Pd4Cd2Ag3 (Immm)

This crystal was modelled from Pd4Ag5 (I4/mmm) by replacing 40% of the Ag by Cd in an ordered pattern.

VASP relaxed the cell in r2SCAN, with PBE PAW potentials (Pd, Ag, Cd), a 450 eV cutoff, Gaussian smearing of 0.1 eV. That geometry also served for MS-PBEl (VASP). A copy was also relaxed with PBEsol (VASP) and the machine-learned potential MACE-MPA-0.

Computing times, on virtual CPUs of a shared AMD EPYC server
Method | k-points | One run
r2SCAN (VASP) | 9×9×9 | 2.8 min on 16 CPUs
PBEsol (VASP) | 9×9×9 | 2.5 min on 8 CPUs
MS-PBEl (VASP) | 9×9×9 | 4.9 min on 8 CPUs
MACE-MPA-0 | n/a | under 1 s on 1 CPU
One run is the wall time to compute the 9-atom cell from scratch, at fixed geometry with those k-points, plus any analysis of its bands, orbitals and charges, which differs between methods.

MS-PBEl is a meta-GGA “made simple”, meant for molecules on metals. The density of states is a broadened average over interpolated bands, and can be 20% or more from the value at the Fermi level itself.

data_Pd4Cd2Ag3
_symmetry_space_group_name_H-M 'Immm'
_symmetry_Int_Tables_number 71
_cell_length_a 4.059
_cell_length_b 8.518
_cell_length_c 8.677
_cell_angle_alpha 90
_cell_angle_beta 90
_cell_angle_gamma 90
loop_
_atom_site_label
_atom_site_fract_x
_atom_site_fract_y
_atom_site_fract_z
Pd1 0 0.3325 0.3342
Ag1 0 0 0
Cd1 0 0 0.3225
Ag2 0 0.3297 0

At 0 K, MACE-MPA-0 finds no imaginary vibration in a supercell of 72 atoms. Its r2SCAN energy of mixing from Pd4Ag5 and Pd4Cd5 in the I4/mmm structure is −32 meV/atom.

Property | Method and value
Formation energy (eV/atom) | r2SCAN gives −0.204, PBEsol gives −0.178, MACE-MPA-0 gives −0.188
Volume per atom (Å³) | r2SCAN gives 16.66, PBEsol gives 16.12, MACE-MPA-0 gives 17.20
Bulk modulus (GPa) | MACE-MPA-0 gives 103
Density of states within 0.4 eV of E_F (states/eV per atom) | r2SCAN gives 0.35, PBEsol gives 0.40, MS-PBEl gives 0.41

It has no band gap in r2SCAN.